Relaxed structures: IrPtGe2Si2

Biaxial strain was applied to IrPtGe2Si2 in the (0001) plane. Positive strain is tensile. Indices refer to the conventional cell of the ordered crystal (R-3m). The atoms and the rest of the lattice relaxed, so that the only stress is the imposed one.

IrPtGe2Si2 (R-3m), -1.2% biaxial strain in the (0001) plane, relaxed in r2SCAN (VASP):
{"group": "R-3m", "cell": {"a": 4.065, "c": 20.675}, "sites": [["Ge", "6c", 0, 0, 0.3763], ["Ir", "3a", 0, 0, 0], ["Pt", "3b", 0, 0, 0.5], ["Si", "6c", 0, 0, 0.1222]]}

IrPtGe2Si2 (R-3m), -1.2% biaxial strain in the (0001) plane, relaxed in PBEsol (VASP):
{"group": "R-3m", "cell": {"a": 4.058, "c": 20.635}, "sites": [["Ge", "6c", 0, 0, 0.3762], ["Ir", "3a", 0, 0, 0], ["Pt", "3b", 0, 0, 0.5], ["Si", "6c", 0, 0, 0.1224]]}

IrPtGe2Si2 (R-3m), +1.2% biaxial strain in the (0001) plane, relaxed in r2SCAN (VASP):
{"group": "R-3m", "cell": {"a": 4.164, "c": 20.07}, "sites": [["Ge", "6c", 0, 0, 0.3734], ["Ir", "3a", 0, 0, 0], ["Pt", "3b", 0, 0, 0.5], ["Si", "6c", 0, 0, 0.1246]]}

IrPtGe2Si2 (R-3m), +1.2% biaxial strain in the (0001) plane, relaxed in PBEsol (VASP):
{"group": "R-3m", "cell": {"a": 4.156, "c": 20.038}, "sites": [["Ge", "6c", 0, 0, 0.3735], ["Ir", "3a", 0, 0, 0], ["Pt", "3b", 0, 0, 0.5], ["Si", "6c", 0, 0, 0.1246]]}

IrPtGe2Si2 (R-3m), +2.4% biaxial strain in the (0001) plane, relaxed in r2SCAN (VASP):
{"group": "R-3m", "cell": {"a": 4.213, "c": 19.818}, "sites": [["Ge", "6c", 0, 0, 0.3721], ["Ir", "3a", 0, 0, 0], ["Pt", "3b", 0, 0, 0.5], ["Si", "6c", 0, 0, 0.1255]]}

IrPtGe2Si2 (R-3m), +2.4% biaxial strain in the (0001) plane, relaxed in PBEsol (VASP):
{"group": "R-3m", "cell": {"a": 4.206, "c": 19.786}, "sites": [["Ge", "6c", 0, 0, 0.3722], ["Ir", "3a", 0, 0, 0], ["Pt", "3b", 0, 0, 0.5], ["Si", "6c", 0, 0, 0.1255]]}

IrPtGe2Si2 (R-3m), +2.4% biaxial strain in the (0001) plane, other dimensions held, relaxed in r2SCAN (VASP):
{"group": "R-3m", "cell": {"a": 4.213, "c": 20.386}, "sites": [["Ge", "6c", 0, 0, 0.3736], ["Ir", "3a", 0, 0, 0], ["Pt", "3b", 0, 0, 0.5], ["Si", "6c", 0, 0, 0.1241]]}

IrPtGe2Si2 (R-3m), +2.4% biaxial strain in the (0001) plane, other dimensions held, relaxed in PBEsol (VASP):
{"group": "R-3m", "cell": {"a": 4.206, "c": 20.357}, "sites": [["Ge", "6c", 0, 0, 0.3736], ["Ir", "3a", 0, 0, 0], ["Pt", "3b", 0, 0, 0.5], ["Si", "6c", 0, 0, 0.1242]]}
